Relaxed structures: Nb14ZnSn

In Nb14ZnSn, one Nb atom in 28 (site 1 of 5) was replaced by Zr, Ta or W. All runs used one cell of 32 atoms, in which the atoms and the lattice relaxed.

Nb14ZnSn (P4/mmm), relaxed in r2SCAN:
{"group": "P4/mmm", "cell": {"a": 6.625, "c": 6.58}, "sites": [["Nb", "1a", 0, 0, 0], ["Nb", "1c", 0.5, 0.5, 0], ["Nb", "2e", 0, 0.5, 0.5], ["Nb", "2f", 0, 0.5, 0], ["Nb", "8r", 0.2458, 0.2458, 0.2416], ["Sn", "1d", 0.5, 0.5, 0.5], ["Zn", "1b", 0, 0, 0.5]]}

Nb14ZnSn (P4/mmm), relaxed in PBEsol:
{"group": "P4/mmm", "cell": {"a": 6.563, "c": 6.523}, "sites": [["Nb", "1a", 0, 0, 0], ["Nb", "1c", 0.5, 0.5, 0], ["Nb", "2e", 0, 0.5, 0.5], ["Nb", "2f", 0, 0.5, 0], ["Nb", "8r", 0.2461, 0.2461, 0.2412], ["Sn", "1d", 0.5, 0.5, 0.5], ["Zn", "1b", 0, 0, 0.5]]}

Nb14ZnSn (P4/mmm), relaxed in r2SCAN+SOC:
{"group": "P4/mmm", "cell": {"a": 6.625, "c": 6.58}, "sites": [["Nb", "1a", 0, 0, 0], ["Nb", "1c", 0.5, 0.5, 0], ["Nb", "2e", 0, 0.5, 0.5], ["Nb", "2f", 0, 0.5, 0], ["Nb", "8r", 0.246, 0.246, 0.2414], ["Sn", "1d", 0.5, 0.5, 0.5], ["Zn", "1b", 0, 0, 0.5]]}

Nb14ZnSn (P4/mmm), relaxed in HSE06:
{"group": "P4/mmm", "cell": {"a": 6.604, "c": 6.566}, "sites": [["Nb", "1a", 0, 0, 0], ["Nb", "1c", 0.5, 0.5, 0], ["Nb", "2e", 0, 0.5, 0.5], ["Nb", "2f", 0, 0.5, 0], ["Nb", "8r", 0.2459, 0.2459, 0.2406], ["Sn", "1d", 0.5, 0.5, 0.5], ["Zn", "1b", 0, 0, 0.5]]}

Nb14ZnSn (P4/mmm), relaxed in HSE12s:
{"group": "P4/mmm", "cell": {"a": 6.604, "c": 6.566}, "sites": [["Nb", "1a", 0, 0, 0], ["Nb", "1c", 0.5, 0.5, 0], ["Nb", "2e", 0, 0.5, 0.5], ["Nb", "2f", 0, 0.5, 0], ["Nb", "8r", 0.246, 0.246, 0.2407], ["Sn", "1d", 0.5, 0.5, 0.5], ["Zn", "1b", 0, 0, 0.5]]}

Zr substituting for Nb (site 1 of 5) in Nb14ZnSn (P4/mmm), 1 in 28, relaxed in r2SCAN:
{"group": "I4/mmm", "cell": {"a": 9.386, "c": 13.195}, "sites": [["Nb", "2b", 0, 0, 0.5], ["Nb", "4c", 0, 0.5, 0], ["Nb", "8f", 0.25, 0.25, 0.25], ["Nb", "8h", 0.2484, 0.2484, 0], ["Nb", "16n", 0, 0.2451, 0.3796], ["Nb", "16n", 0, 0.2502, 0.1224], ["Sn", "4d", 0, 0.5, 0.25], ["Zn", "4e", 0, 0, 0.2484], ["Zr", "2a", 0, 0, 0]]}

Zr substituting for Nb (site 1 of 5) in Nb14ZnSn (P4/mmm), 1 in 28, relaxed in PBEsol:
{"group": "I4/mmm", "cell": {"a": 9.299, "c": 13.072}, "sites": [["Nb", "2b", 0, 0, 0.5], ["Nb", "4c", 0, 0.5, 0], ["Nb", "8f", 0.25, 0.25, 0.25], ["Nb", "8h", 0.2489, 0.2489, 0], ["Nb", "16n", 0, 0.2452, 0.3796], ["Nb", "16n", 0, 0.2503, 0.1218], ["Sn", "4d", 0, 0.5, 0.25], ["Zn", "4e", 0, 0, 0.2484], ["Zr", "2a", 0, 0, 0]]}

Zr substituting for Nb (site 1 of 5) in Nb14ZnSn (P4/mmm), 1 in 28, relaxed in HSE06:
{"group": "I4/mmm", "cell": {"a": 9.352, "c": 13.183}, "sites": [["Nb", "2b", 0, 0, 0.5], ["Nb", "4c", 0, 0.5, 0], ["Nb", "8f", 0.25, 0.25, 0.25], ["Nb", "8h", 0.2476, 0.2476, 0], ["Nb", "16n", 0, 0.2455, 0.3802], ["Nb", "16n", 0, 0.2508, 0.1224], ["Sn", "4d", 0, 0.5, 0.25], ["Zn", "4e", 0, 0, 0.2486], ["Zr", "2a", 0, 0, 0]]}

Zr substituting for Nb (site 1 of 5) in Nb14ZnSn (P4/mmm), 1 in 28, relaxed in HSE12s:
{"group": "I4/mmm", "cell": {"a": 9.353, "c": 13.184}, "sites": [["Nb", "2b", 0, 0, 0.5], ["Nb", "4c", 0, 0.5, 0], ["Nb", "8f", 0.25, 0.25, 0.25], ["Nb", "8h", 0.2475, 0.2475, 0], ["Nb", "16n", 0, 0.2458, 0.3803], ["Nb", "16n", 0, 0.251, 0.1225], ["Sn", "4d", 0, 0.5, 0.25], ["Zn", "4e", 0, 0, 0.2488], ["Zr", "2a", 0, 0, 0]]}

Ta substituting for Nb (site 1 of 5) in Nb14ZnSn (P4/mmm), 1 in 28, relaxed in r2SCAN:
{"group": "I4/mmm", "cell": {"a": 9.366, "c": 13.179}, "sites": [["Nb", "2b", 0, 0, 0.5], ["Nb", "4c", 0, 0.5, 0], ["Nb", "8f", 0.25, 0.25, 0.25], ["Nb", "8h", 0.2487, 0.2487, 0], ["Nb", "16n", 0, 0.2454, 0.3792], ["Nb", "16n", 0, 0.2466, 0.1211], ["Sn", "4d", 0, 0.5, 0.25], ["Ta", "2a", 0, 0, 0], ["Zn", "4e", 0, 0, 0.2492]]}

Ta substituting for Nb (site 1 of 5) in Nb14ZnSn (P4/mmm), 1 in 28, relaxed in PBEsol:
{"group": "I4/mmm", "cell": {"a": 9.28, "c": 13.063}, "sites": [["Nb", "2b", 0, 0, 0.5], ["Nb", "4c", 0, 0.5, 0], ["Nb", "8f", 0.25, 0.25, 0.25], ["Nb", "8h", 0.249, 0.249, 0], ["Nb", "16n", 0, 0.2457, 0.3794], ["Nb", "16n", 0, 0.2469, 0.1209], ["Sn", "4d", 0, 0.5, 0.25], ["Ta", "2a", 0, 0, 0], ["Zn", "4e", 0, 0, 0.2492]]}

Ta substituting for Nb (site 1 of 5) in Nb14ZnSn (P4/mmm), 1 in 28, relaxed in HSE06:
{"group": "I4/mmm", "cell": {"a": 9.337, "c": 13.155}, "sites": [["Nb", "2b", 0, 0, 0.5], ["Nb", "4c", 0, 0.5, 0], ["Nb", "8f", 0.25, 0.25, 0.25], ["Nb", "8h", 0.2485, 0.2485, 0], ["Nb", "16n", 0, 0.2454, 0.3797], ["Nb", "16n", 0, 0.2473, 0.1208], ["Sn", "4d", 0, 0.5, 0.25], ["Ta", "2a", 0, 0, 0], ["Zn", "4e", 0, 0, 0.2489]]}

Ta substituting for Nb (site 1 of 5) in Nb14ZnSn (P4/mmm), 1 in 28, relaxed in HSE12s:
{"group": "I4/mmm", "cell": {"a": 9.336, "c": 13.156}, "sites": [["Nb", "2b", 0, 0, 0.5], ["Nb", "4c", 0, 0.5, 0], ["Nb", "8f", 0.25, 0.25, 0.25], ["Nb", "8h", 0.2485, 0.2485, 0], ["Nb", "16n", 0, 0.2455, 0.3797], ["Nb", "16n", 0, 0.2473, 0.1209], ["Sn", "4d", 0, 0.5, 0.25], ["Ta", "2a", 0, 0, 0], ["Zn", "4e", 0, 0, 0.249]]}

W substituting for Nb (site 1 of 5) in Nb14ZnSn (P4/mmm), 1 in 28, relaxed in r2SCAN:
{"group": "I4/mmm", "cell": {"a": 9.348, "c": 13.176}, "sites": [["Nb", "2b", 0, 0, 0.5], ["Nb", "4c", 0, 0.5, 0], ["Nb", "8f", 0.25, 0.25, 0.25], ["Nb", "8h", 0.2499, 0.2499, 0], ["Nb", "16n", 0, 0.2425, 0.1206], ["Nb", "16n", 0, 0.2468, 0.3795], ["Sn", "4d", 0, 0.5, 0.25], ["W", "2a", 0, 0, 0], ["Zn", "4e", 0, 0, 0.2533]]}

W substituting for Nb (site 1 of 5) in Nb14ZnSn (P4/mmm), 1 in 28, relaxed in PBEsol:
{"group": "I4/mmm", "cell": {"a": 9.26, "c": 13.067}, "sites": [["Nb", "2b", 0, 0, 0.5], ["Nb", "4c", 0, 0.5, 0], ["Nb", "8f", 0.25, 0.25, 0.25], ["Nb", "8h", 0.2498, 0.2498, 0], ["Nb", "16n", 0, 0.2432, 0.1205], ["Nb", "16n", 0, 0.2471, 0.3797], ["Sn", "4d", 0, 0.5, 0.25], ["W", "2a", 0, 0, 0], ["Zn", "4e", 0, 0, 0.253]]}

W substituting for Nb (site 1 of 5) in Nb14ZnSn (P4/mmm), 1 in 28, relaxed in r2SCAN+SOC:
{"group": "I4/mmm", "cell": {"a": 9.345, "c": 13.181}, "sites": [["Nb", "2b", 0, 0, 0.5], ["Nb", "4c", 0, 0.5, 0], ["Nb", "8f", 0.25, 0.25, 0.25], ["Nb", "8h", 0.2498, 0.2498, 0], ["Nb", "16n", 0, 0.2428, 0.1206], ["Nb", "16n", 0, 0.247, 0.3796], ["Sn", "4d", 0, 0.5, 0.25], ["W", "2a", 0, 0, 0], ["Zn", "4e", 0, 0, 0.2533]]}

W substituting for Nb (site 1 of 5) in Nb14ZnSn (P4/mmm), 1 in 28, relaxed in HSE06:
{"group": "I4/mmm", "cell": {"a": 9.322, "c": 13.14}, "sites": [["Nb", "2b", 0, 0, 0.5], ["Nb", "4c", 0, 0.5, 0], ["Nb", "8f", 0.25, 0.25, 0.25], ["Nb", "8h", 0.2499, 0.2499, 0.5], ["Nb", "16n", 0, 0.2423, 0.1204], ["Nb", "16n", 0, 0.2471, 0.3801], ["Sn", "4d", 0, 0.5, 0.25], ["W", "2a", 0, 0, 0], ["Zn", "4e", 0, 0, 0.2536]]}

W substituting for Nb (site 1 of 5) in Nb14ZnSn (P4/mmm), 1 in 28, relaxed in HSE12s:
{"group": "I4/mmm", "cell": {"a": 9.321, "c": 13.138}, "sites": [["Nb", "2b", 0, 0, 0.5], ["Nb", "4c", 0, 0.5, 0], ["Nb", "8f", 0.25, 0.25, 0.25], ["Nb", "8h", 0.2499, 0.2499, 0.5], ["Nb", "16n", 0, 0.2424, 0.1203], ["Nb", "16n", 0, 0.2471, 0.38], ["Sn", "4d", 0, 0.5, 0.25], ["W", "2a", 0, 0, 0], ["Zn", "4e", 0, 0, 0.2534]]}
